Relaxed structures: Mo2Pd5Ir

Shear strain was applied to Mo2Pd5Ir between [100] and [001]. The strain is the decrease of the right angle between them, in hundredths of a radian. Indices refer to the conventional cell of the ordered crystal (Amm2). On the hexagonal axes of the simpler crystal in which Pd and Ir aren't told apart, [001] is of the type <10-10> and [100] is of the type <0001>. Only the atoms relaxed in the strained cells.

Mo2Pd5Ir (Amm2), relaxed in PBEsol (our DFT code):
{"group": "Amm2", "cell": {"a": 4.502, "b": 5.404, "c": 9.542}, "sites": [["Ir", "2a", 0, 0, 0.8237], ["Mo", "2a", 0, 0, 0.3297], ["Mo", "2b", 0.5, 0, 0.673], ["Pd", "2b", 0.5, 0, 0.1733], ["Pd", "4d", 0, 0.248, 0.5806], ["Pd", "4e", 0.5, 0.2448, 0.4196]]}

Mo2Pd5Ir (Amm2), relaxed in AM05 (VASP):
{"group": "Amm2", "cell": {"a": 4.495, "b": 5.394, "c": 9.522}, "sites": [["Ir", "2a", 0, 0, 0.8237], ["Mo", "2a", 0, 0, 0.3299], ["Mo", "2b", 0.5, 0, 0.6728], ["Pd", "2b", 0.5, 0, 0.1733], ["Pd", "4d", 0, 0.248, 0.5806], ["Pd", "4e", 0.5, 0.2447, 0.4195]]}

Mo2Pd5Ir (Amm2), relaxed in r2SCAN+SOC (our DFT code):
{"group": "Amm2", "cell": {"a": 4.534, "b": 5.424, "c": 9.616}, "sites": [["Ir", "2a", 0, 0, 0.8227], ["Mo", "2a", 0, 0, 0.3293], ["Mo", "2b", 0.5, 0, 0.6743], ["Pd", "2b", 0.5, 0, 0.174], ["Pd", "4d", 0, 0.2482, 0.5799], ["Pd", "4e", 0.5, 0.2449, 0.42]]}

Mo2Pd5Ir (Amm2), relaxed in MS-B86bl (VASP):
{"group": "Amm2", "cell": {"a": 4.524, "b": 5.412, "c": 9.564}, "sites": [["Ir", "2a", 0, 0, 0.8236], ["Mo", "2a", 0, 0, 0.3297], ["Mo", "2b", 0.5, 0, 0.6735], ["Pd", "2b", 0.5, 0, 0.1735], ["Pd", "4d", 0, 0.2478, 0.5805], ["Pd", "4e", 0.5, 0.2451, 0.4193]]}

Mo2Pd5Ir (Amm2), relaxed in HSE06 (our DFT code):
{"group": "Amm2", "cell": {"a": 4.526, "b": 5.387, "c": 9.582}, "sites": [["Ir", "2a", 0, 0, 0.8223], ["Mo", "2a", 0, 0, 0.3286], ["Mo", "2b", 0.5, 0, 0.6753], ["Pd", "2b", 0.5, 0, 0.1744], ["Pd", "4d", 0, 0.2481, 0.5799], ["Pd", "4e", 0.5, 0.2445, 0.4198]]}

Mo2Pd5Ir (Amm2), relaxed in LDA (SIESTA):
{"group": "Amm2", "cell": {"a": 4.459, "b": 5.363, "c": 9.481}, "sites": [["Ir", "2a", 0, 0, 0.8242], ["Mo", "2a", 0, 0, 0.3295], ["Mo", "2b", 0.5, 0, 0.6731], ["Pd", "2b", 0.5, 0, 0.1728], ["Pd", "4d", 0, 0.2487, 0.5802], ["Pd", "4e", 0.5, 0.2454, 0.42]]}

Mo2Pd5Ir (Amm2), +1.12% shear strain between [100] and [001], relaxed in r2SCAN (our DFT code):
{"group": "Cm", "cell": {"a": 9.614, "b": 5.423, "c": 4.535, "beta": 90.64}, "sites": [["Ir", "2a", 0.3226, 0.5, 0.7503], ["Mo", "2a", 0.1744, 0.5, 0.2505], ["Mo", "2a", 0.3293, 0, 0.7496], ["Pd", "2a", 0.174, 0, 0.25], ["Pd", "4b", 0.0799, 0.2518, 0.7504], ["Pd", "4b", 0.42, 0.2448, 0.2494]]}

Mo2Pd5Ir (Amm2), +1.12% shear strain between [100] and [001], relaxed in PBEsol (our DFT code):
{"group": "Cm", "cell": {"a": 9.542, "b": 5.404, "c": 4.502, "beta": 90.64}, "sites": [["Ir", "2a", 0.3237, 0.5, 0.7504], ["Mo", "2a", 0.173, 0.5, 0.2505], ["Mo", "2a", 0.3297, 0, 0.7496], ["Pd", "2a", 0.1733, 0, 0.2499], ["Pd", "4b", 0.0806, 0.252, 0.7503], ["Pd", "4b", 0.4196, 0.2448, 0.2495]]}

Mo2Pd5Ir (Amm2), +1.12% shear strain between [100] and [001], relaxed in r2SCAN+SOC (our DFT code):
{"group": "Cm", "cell": {"a": 9.616, "b": 5.424, "c": 4.534, "beta": 90.64}, "sites": [["Ir", "2a", 0.3227, 0.5, 0.7503], ["Mo", "2a", 0.1743, 0.5, 0.2505], ["Mo", "2a", 0.3293, 0, 0.7497], ["Pd", "2a", 0.1739, 0, 0.25], ["Pd", "4b", 0.0799, 0.2518, 0.7504], ["Pd", "4b", 0.42, 0.2449, 0.2494]]}

Mo2Pd5Ir (Amm2), +1.12% shear strain between [100] and [001], relaxed in MS-B86bl (VASP):
{"group": "Cm", "cell": {"a": 9.564, "b": 5.412, "c": 4.524, "beta": 90.64}, "sites": [["Ir", "2a", 0.3236, 0.5, 0.7505], ["Mo", "2a", 0.1735, 0.5, 0.2504], ["Mo", "2a", 0.3297, 0, 0.7497], ["Pd", "2a", 0.1734, 0, 0.2499], ["Pd", "4b", 0.0805, 0.2522, 0.7503], ["Pd", "4b", 0.4193, 0.2451, 0.2495]]}

Mo2Pd5Ir (Amm2), +2.25% shear strain between [100] and [001], relaxed in r2SCAN (our DFT code):
{"group": "Cm", "cell": {"a": 9.614, "b": 5.423, "c": 4.535, "beta": 91.29}, "sites": [["Ir", "2a", 0.3226, 0.5, 0.7507], ["Mo", "2a", 0.1744, 0.5, 0.2509], ["Mo", "2a", 0.3293, 0, 0.7493], ["Pd", "2a", 0.1739, 0, 0.25], ["Pd", "4b", 0.0799, 0.2518, 0.7507], ["Pd", "4b", 0.42, 0.2447, 0.2488]]}

Mo2Pd5Ir (Amm2), +2.25% shear strain between [100] and [001], relaxed in PBEsol (our DFT code):
{"group": "Cm", "cell": {"a": 9.542, "b": 5.404, "c": 4.502, "beta": 91.29}, "sites": [["Ir", "2a", 0.3238, 0.5, 0.7508], ["Mo", "2a", 0.173, 0.5, 0.251], ["Mo", "2a", 0.3298, 0, 0.7492], ["Pd", "2a", 0.1732, 0, 0.2498], ["Pd", "4b", 0.0806, 0.252, 0.7506], ["Pd", "4b", 0.4195, 0.2448, 0.249]]}

Mo2Pd5Ir (Amm2), +2.25% shear strain between [100] and [001], relaxed in r2SCAN+SOC (our DFT code):
{"group": "Cm", "cell": {"a": 9.617, "b": 5.424, "c": 4.535, "beta": 91.29}, "sites": [["Ir", "2a", 0.3228, 0.5, 0.7506], ["Mo", "2a", 0.1743, 0.5, 0.251], ["Mo", "2a", 0.3294, 0, 0.7493], ["Pd", "2a", 0.1739, 0, 0.2501], ["Pd", "4b", 0.0799, 0.2518, 0.7507], ["Pd", "4b", 0.42, 0.2449, 0.2488]]}

Mo2Pd5Ir (Amm2), +2.25% shear strain between [100] and [001], relaxed in MS-B86bl (VASP):
{"group": "Cm", "cell": {"a": 9.565, "b": 5.412, "c": 4.524, "beta": 91.29}, "sites": [["Ir", "2a", 0.3237, 0.5, 0.751], ["Mo", "2a", 0.1735, 0.5, 0.2509], ["Mo", "2a", 0.3298, 0, 0.7493], ["Pd", "2a", 0.1734, 0, 0.2497], ["Pd", "4b", 0.0805, 0.2522, 0.7505], ["Pd", "4b", 0.4193, 0.245, 0.249]]}

Mo2Pd5Ir (Amm2), +3.38% shear strain between [100] and [001], relaxed in r2SCAN (our DFT code):
{"group": "Cm", "cell": {"a": 9.615, "b": 5.423, "c": 4.536, "beta": 91.94}, "sites": [["Ir", "2a", 0.3227, 0.5, 0.7509], ["Mo", "2a", 0.1743, 0.5, 0.2514], ["Mo", "2a", 0.3294, 0, 0.7489], ["Pd", "2a", 0.1738, 0, 0.2501], ["Pd", "4b", 0.0799, 0.2517, 0.7511], ["Pd", "4b", 0.42, 0.2447, 0.2483]]}

Mo2Pd5Ir (Amm2), +3.38% shear strain between [100] and [001], relaxed in PBEsol (our DFT code):
{"group": "Cm", "cell": {"a": 9.543, "b": 5.404, "c": 4.502, "beta": 91.94}, "sites": [["Ir", "2a", 0.3239, 0.5, 0.7511], ["Mo", "2a", 0.173, 0.5, 0.2514], ["Mo", "2a", 0.3299, 0, 0.7489], ["Pd", "2a", 0.173, 0, 0.2497], ["Pd", "4b", 0.0807, 0.252, 0.7509], ["Pd", "4b", 0.4195, 0.2447, 0.2486]]}

Mo2Pd5Ir (Amm2), +3.38% shear strain between [100] and [001], relaxed in AM05 (VASP):
{"group": "Cm", "cell": {"a": 9.523, "b": 5.394, "c": 4.495, "beta": 91.94}, "sites": [["Ir", "2a", 0.3239, 0.5, 0.7513], ["Mo", "2a", 0.1728, 0.5, 0.2514], ["Mo", "2a", 0.33, 0, 0.7489], ["Pd", "2a", 0.173, 0, 0.2496], ["Pd", "4b", 0.0807, 0.252, 0.7508], ["Pd", "4b", 0.4194, 0.2446, 0.2487]]}

Mo2Pd5Ir (Amm2), +3.38% shear strain between [100] and [001], relaxed in r2SCAN+SOC (our DFT code):
{"group": "Cm", "cell": {"a": 9.617, "b": 5.424, "c": 4.535, "beta": 91.94}, "sites": [["Ir", "2a", 0.3229, 0.5, 0.7508], ["Mo", "2a", 0.1742, 0.5, 0.2514], ["Mo", "2a", 0.3294, 0, 0.749], ["Pd", "2a", 0.1737, 0, 0.2501], ["Pd", "4b", 0.0799, 0.2518, 0.7511], ["Pd", "4b", 0.4199, 0.2448, 0.2482]]}

Mo2Pd5Ir (Amm2), +3.38% shear strain between [100] and [001], relaxed in MS-B86bl (VASP):
{"group": "Cm", "cell": {"a": 9.566, "b": 5.412, "c": 4.524, "beta": 91.94}, "sites": [["Ir", "2a", 0.3238, 0.5, 0.7513], ["Mo", "2a", 0.1735, 0.5, 0.2513], ["Mo", "2a", 0.3298, 0, 0.749], ["Pd", "2a", 0.1732, 0, 0.2496], ["Pd", "4b", 0.0806, 0.2522, 0.7508], ["Pd", "4b", 0.4192, 0.245, 0.2485]]}

Mo2Pd5Ir (Amm2), +3.38% shear strain between [100] and [001], relaxed in HSE06 (our DFT code):
{"group": "Cm", "cell": {"a": 9.585, "b": 5.387, "c": 4.526, "beta": 91.94}, "sites": [["Ir", "2a", 0.3224, 0.5, 0.7499], ["Mo", "2a", 0.1752, 0.5, 0.2513], ["Mo", "2a", 0.3288, 0, 0.7493], ["Pd", "2a", 0.1742, 0, 0.2509], ["Pd", "4b", 0.0799, 0.2519, 0.7512], ["Pd", "4b", 0.4197, 0.2445, 0.248]]}

Mo2Pd5Ir (Amm2), +3.38% shear strain between [100] and [001], relaxed in LDA (SIESTA):
{"group": "Cm", "cell": {"a": 9.483, "b": 5.362, "c": 4.459, "beta": 91.94}, "sites": [["Ir", "2a", 0.3244, 0.5, 0.751], ["Mo", "2a", 0.173, 0.5, 0.2515], ["Mo", "2a", 0.3296, 0, 0.7489], ["Pd", "2a", 0.1726, 0, 0.2494], ["Pd", "4b", 0.0803, 0.2513, 0.7508], ["Pd", "4b", 0.4199, 0.2453, 0.2487]]}
